Relaxed structures: Ba4SrSn3O12

One point defect at a time was put into Ba4SrSn3O12: O vacancy (next to 1 Sn); Sn vacancy; H interstitial. The perfect cell has 40 atoms. Its lattice was held, and the atoms relaxed.

Ba4SrSn3O12 (Im-3m), relaxed in r2SCAN:
{"group": "Im-3m", "cell": {"a": 8.545}, "sites": [["Ba", "8c", 0.25, 0.25, 0.25], ["O", "12d", 0, 0.25, 0.5], ["O", "12e", 0, 0, 0.2716], ["Sn", "6b", 0, 0, 0.5], ["Sr", "2a", 0, 0, 0]]}

A neutral O vacancy (next to 1 Sn) in Ba4SrSn3O12 (Im-3m), 40-atom cell, relaxed in r2SCAN:
{"group": "P4mm", "cell": {"a": 8.545, "c": 8.545}, "sites": [["Ba", "4d", 0.2533, 0.2533, 0.7579], ["Ba", "4d", 0.2608, 0.2608, 0.2514], ["O", "1a", 0, 0, 0.7417], ["O", "1b", 0.5, 0.5, 0.2303], ["O", "1b", 0.5, 0.5, 0.7722], ["O", "2c", 0, 0.5, 0.2511], ["O", "2c", 0, 0.5, 0.7483], ["O", "4e", 0, 0.2373, 0.4695], ["O", "4e", 0, 0.2701, 0.0104], ["O", "4f", 0.2273, 0.5, 0.5029], ["O", "4f", 0.2501, 0.5, 0.9984], ["Sn", "1a", 0, 0, 0.5144], ["Sn", "1b", 0.5, 0.5, 0.0002], ["Sn", "2c", 0, 0.5, 0.0022], ["Sn", "2c", 0, 0.5, 0.4961], ["Sr", "1a", 0, 0, 0.0095], ["Sr", "1b", 0.5, 0.5, 0.5044]]}

A neutral O vacancy (next to 1 Sn) in Ba4SrSn3O12 (Im-3m), 40-atom cell, relaxed in PBEsol:
{"group": "P4mm", "cell": {"a": 8.51, "c": 8.51}, "sites": [["Ba", "4d", 0.2548, 0.2548, 0.7599], ["Ba", "4d", 0.2606, 0.2606, 0.2517], ["O", "1a", 0, 0, 0.742], ["O", "1b", 0.5, 0.5, 0.2322], ["O", "1b", 0.5, 0.5, 0.7711], ["O", "2c", 0, 0.5, 0.2513], ["O", "2c", 0, 0.5, 0.7489], ["O", "4e", 0, 0.2377, 0.4645], ["O", "4e", 0, 0.2687, 0.0117], ["O", "4f", 0.2288, 0.5, 0.5046], ["O", "4f", 0.2502, 0.5, 0.9974], ["Sn", "1a", 0, 0, 0.5131], ["Sn", "1b", 0.5, 0.5, 0.0008], ["Sn", "2c", 0, 0.5, 0.0024], ["Sn", "2c", 0, 0.5, 0.4967], ["Sr", "1a", 0, 0, 0.0087], ["Sr", "1b", 0.5, 0.5, 0.5044]]}

A neutral Sn vacancy in Ba4SrSn3O12 (Im-3m), 40-atom cell, relaxed in r2SCAN:
{"group": "P4/mmm", "cell": {"a": 8.545, "c": 8.545}, "sites": [["Ba", "8r", 0.2392, 0.2392, 0.2607], ["O", "2g", 0, 0, 0.2565], ["O", "2h", 0.5, 0.5, 0.2279], ["O", "4i", 0, 0.5, 0.2478], ["O", "4l", 0, 0.2712, 0], ["O", "4m", 0, 0.2643, 0.5], ["O", "4n", 0.2499, 0.5, 0], ["O", "4o", 0.2305, 0.5, 0.5], ["Sn", "1c", 0.5, 0.5, 0], ["Sn", "2e", 0, 0.5, 0.5], ["Sn", "2f", 0, 0.5, 0], ["Sr", "1a", 0, 0, 0], ["Sr", "1d", 0.5, 0.5, 0.5]]}

A neutral Sn vacancy in Ba4SrSn3O12 (Im-3m), 40-atom cell, relaxed in PBEsol:
{"group": "P4/mmm", "cell": {"a": 8.51, "c": 8.51}, "sites": [["Ba", "8r", 0.2379, 0.2379, 0.2621], ["O", "2g", 0, 0, 0.2583], ["O", "2h", 0.5, 0.5, 0.2293], ["O", "4i", 0, 0.5, 0.2482], ["O", "4l", 0, 0.2696, 0], ["O", "4m", 0, 0.2621, 0.5], ["O", "4n", 0.2498, 0.5, 0], ["O", "4o", 0.2319, 0.5, 0.5], ["Sn", "1c", 0.5, 0.5, 0], ["Sn", "2e", 0, 0.5, 0.5], ["Sn", "2f", 0, 0.5, 0], ["Sr", "1a", 0, 0, 0], ["Sr", "1d", 0.5, 0.5, 0.5]]}

A neutral H interstitial in Ba4SrSn3O12 (Im-3m), 40-atom cell, relaxed in r2SCAN:
{"group": "Amm2", "cell": {"a": 8.545, "b": 12.084, "c": 12.084}, "sites": [["Ba", "4c", 0.2597, 0, 0.2533], ["Ba", "4c", 0.2628, 0, 0.7634], ["Ba", "8f", 0.251, 0.2496, 0.5017], ["H", "2a", 0, 0, 0.6591], ["O", "4c", 0.2282, 0, 0.4875], ["O", "4c", 0.2714, 0, 0.004], ["O", "4d", 0, 0.0998, 0.6379], ["O", "4d", 0, 0.1281, 0.3706], ["O", "4d", 0, 0.1331, 0.8698], ["O", "4d", 0, 0.1559, 0.126], ["O", "4e", 0.5, 0.1252, 0.1292], ["O", "4e", 0.5, 0.1258, 0.8807], ["O", "4e", 0.5, 0.1339, 0.6405], ["O", "4e", 0.5, 0.1339, 0.365], ["O", "8f", 0.2498, 0.2463, 0.7533], ["Sn", "2a", 0, 0, 0.4836], ["Sn", "2b", 0.5, 0, 0.0062], ["Sn", "4d", 0, 0.244, 0.7527], ["Sn", "4e", 0.5, 0.2494, 0.7532], ["Sr", "2a", 0, 0, 0.0099], ["Sr", "2b", 0.5, 0, 0.5039]]}

A neutral H interstitial in Ba4SrSn3O12 (Im-3m), 40-atom cell, relaxed in PBEsol:
{"group": "Amm2", "cell": {"a": 8.51, "b": 12.035, "c": 12.035}, "sites": [["Ba", "4c", 0.2627, 0, 0.255], ["Ba", "4c", 0.2632, 0, 0.7655], ["Ba", "8f", 0.2509, 0.2497, 0.0013], ["H", "2a", 0, 0, 0.6605], ["O", "4c", 0.2297, 0, 0.4853], ["O", "4c", 0.2699, 0, 0.0027], ["O", "4d", 0, 0.0998, 0.6379], ["O", "4d", 0, 0.1288, 0.37], ["O", "4d", 0, 0.1312, 0.8699], ["O", "4d", 0, 0.1582, 0.1226], ["O", "4e", 0.5, 0.1249, 0.1296], ["O", "4e", 0.5, 0.1263, 0.8812], ["O", "4e", 0.5, 0.132, 0.3652], ["O", "4e", 0.5, 0.1333, 0.6402], ["O", "8f", 0.2499, 0.2462, 0.7543], ["Sn", "2a", 0, 0, 0.4833], ["Sn", "2b", 0.5, 0, 0.0066], ["Sn", "4d", 0, 0.2433, 0.7519], ["Sn", "4e", 0.5, 0.2495, 0.7536], ["Sr", "2a", 0, 0, 0.0113], ["Sr", "2b", 0.5, 0, 0.5049]]}
